Relaxed structures: Ru2Co

In Ru2Co, one Ru atom in 18 was replaced by Fe or Pd. All runs used one cell of 27 atoms, in which the atoms and the lattice relaxed.

Ru2Co (P-3m1), spin-polarized, relaxed in r2SCAN:
{"group": "P-3m1", "cell": {"a": 2.652, "c": 6.362}, "sites": [["Co", "1a", 0, 0, 0], ["Ru", "2d", "1/3", "2/3", 0.6686]]}

Ru2Co (P-3m1), spin-polarized, relaxed in HSE06 (doubtful):
{"group": "P-3m1", "cell": {"a": 2.664, "c": 6.435}, "sites": [["Co", "1a", 0, 0, 0], ["Ru", "2d", "1/3", "2/3", 0.663]]}

Fe substituting for Ru in Ru2Co (P-3m1), 1 in 18, spin-polarized, relaxed in r2SCAN:
{"group": "R3m", "cell": {"a": 7.94, "c": 19.082}, "sites": [["Co", "9b", 0.2206, 0.4412, 0.7778], ["Co", "9b", 0.2208, 0.1104, 0.7779], ["Co", "9b", 0.2221, 0.4442, 0.1106], ["Fe", "3a", 0, 0, 0.0044], ["Ru", "3a", 0, 0, 0.3332], ["Ru", "3a", 0, 0, 0.6676], ["Ru", "9b", 0.1097, 0.5548, 0.2211], ["Ru", "9b", 0.1105, 0.2211, 0.8884], ["Ru", "9b", 0.111, 0.5555, 0.8882], ["Ru", "18c", 0.002, 0.3337, 0.3338]]}

Fe substituting for Ru in Ru2Co (P-3m1), 1 in 18, spin-polarized, relaxed in PBEsol:
{"group": "R3m", "cell": {"a": 7.827, "c": 18.834}, "sites": [["Co", "9b", 0.2217, 0.4434, 0.4443], ["Co", "9b", 0.2219, 0.1109, 0.111], ["Co", "9b", 0.2219, 0.1109, 0.4442], ["Fe", "3a", 0, 0, 0.3356], ["Ru", "3a", 0, 0, 0.0011], ["Ru", "3a", 0, 0, 0.6687], ["Ru", "9b", 0.1107, 0.2214, 0.2207], ["Ru", "9b", 0.1111, 0.5555, 0.2207], ["Ru", "9b", 0.1111, 0.5555, 0.5535], ["Ru", "18c", 0.0003, 0.3316, 0.3352]]}

Fe substituting for Ru in Ru2Co (P-3m1), 1 in 18, spin-polarized, relaxed in HSE06 (doubtful):
{"group": "R3m", "cell": {"a": 8.031, "c": 19.225}, "sites": [["Co", "9b", 0.218, 0.4361, 0.7769], ["Co", "9b", 0.2211, 0.1106, 0.4438], ["Co", "9b", 0.2213, 0.4426, 0.4451], ["Fe", "3a", 0, 0, 0.0031], ["Ru", "3a", 0, 0, 0.3304], ["Ru", "3a", 0, 0, 0.6678], ["Ru", "9b", 0.1074, 0.5537, 0.889], ["Ru", "9b", 0.1077, 0.2154, 0.8906], ["Ru", "9b", 0.1094, 0.5547, 0.2238], ["Ru", "18c", 0.0016, 0.3396, 0.9985]]}

Pd substituting for Ru in Ru2Co (P-3m1), 1 in 18, spin-polarized, relaxed in r2SCAN:
{"group": "R3m", "cell": {"a": 7.964, "c": 19.099}, "sites": [["Co", "9b", 0.2176, 0.4352, 0.1124], ["Co", "9b", 0.2196, 0.1098, 0.1112], ["Co", "9b", 0.2212, 0.1106, 0.7773], ["Pd", "3a", 0, 0, 0.3385], ["Ru", "3a", 0, 0, 0.6667], ["Ru", "3a", 0, 0, 0.9999], ["Ru", "9b", 0.1098, 0.5549, 0.5547], ["Ru", "9b", 0.1101, 0.555, 0.8875], ["Ru", "9b", 0.1101, 0.5551, 0.2211], ["Ru", "18c", 0.0001, 0.3389, 0.3337]]}

Pd substituting for Ru in Ru2Co (P-3m1), 1 in 18, spin-polarized, relaxed in PBEsol:
{"group": "R3m", "cell": {"a": 7.867, "c": 18.875}, "sites": [["Co", "9b", 0.2159, 0.4318, 0.7788], ["Co", "9b", 0.2218, 0.4436, 0.1109], ["Co", "9b", 0.222, 0.444, 0.4446], ["Pd", "3a", 0, 0, 0.0049], ["Ru", "3a", 0, 0, 0.3345], ["Ru", "3a", 0, 0, 0.6674], ["Ru", "9b", 0.1098, 0.5549, 0.5528], ["Ru", "9b", 0.1108, 0.5554, 0.2207], ["Ru", "9b", 0.111, 0.222, 0.22], ["Ru", "18c", 0.0003, 0.3377, 0.0016]]}

Pd substituting for Ru in Ru2Co (P-3m1), 1 in 18, spin-polarized, relaxed in HSE06 (doubtful):
{"group": "R3m", "cell": {"a": 8.008, "c": 19.344}, "sites": [["Co", "9b", 0.2205, 0.1103, 0.1109], ["Co", "9b", 0.2209, 0.4418, 0.1117], ["Co", "9b", 0.2215, 0.1108, 0.7777], ["Pd", "3a", 0, 0, 0.338], ["Ru", "3a", 0, 0, 0.6648], ["Ru", "3a", 0, 0, 0.9987], ["Ru", "9b", 0.1082, 0.5541, 0.2236], ["Ru", "9b", 0.1097, 0.5549, 0.557], ["Ru", "9b", 0.1108, 0.2215, 0.2219], ["Ru", "18c", 0.0021, 0.3397, 0.3317]]}
